Computed properties of HfZrRu2Sb2 (R3m)

The starting structure is that of HfRuSb (F-43m), with half of the Hf replaced by Zr in one ordered arrangement.

The geometry is from PBEsol (Quantum ESPRESSO, 80 Ry cutoff) under symmetry constraints. Values from the machine-learned potential PET-OMAD-S follow a separate relaxation.

Computing times, on virtual CPUs of a shared server
Method | k-points | One run
PBEsol (Quantum ESPRESSO) | 9×9×9 | 4.6 min on 8 CPUs
PET-OMAD-S | n/a | under 1 s on 1 CPU
One run is the wall time to compute the 6-atom cell from scratch, at fixed geometry with those k-points, plus any analysis of its bands, orbitals and charges, which differs between methods.

The density of states is a broadened average over interpolated bands, and can be 20% or more from the value at the Fermi level itself.

Property | Method and value
Formation energy (eV/atom) | PBEsol gives −0.540, PET-OMAD-S gives −0.559
Volume per atom (Å³) | PBEsol gives 20.44, PET-OMAD-S gives 20.36
Bulk modulus (GPa) | PET-OMAD-S gives 137
Density of states at E_F (states/eV per atom) | PBEsol gives 1.28

It has no band gap in PBEsol.

At 0 K, PET-OMAD-S finds no imaginary vibration in a supercell of 24 atoms.

data_HfZrRu2Sb2
_symmetry_space_group_name_H-M 'R3m'
_symmetry_Int_Tables_number 160
_cell_length_a 4.425
_cell_length_b 4.425
_cell_length_c 21.694
_cell_angle_alpha 90
_cell_angle_beta 90
_cell_angle_gamma 120
loop_
_atom_site_label
_atom_site_fract_x
_atom_site_fract_y
_atom_site_fract_z
Zr1 0 0 0.9998
Ru1 0 0 0.6247
Ru2 0 0 0.1255
Sb1 0 0 0.2497
Sb2 0 0 0.7502
Hf1 0 0 0.5001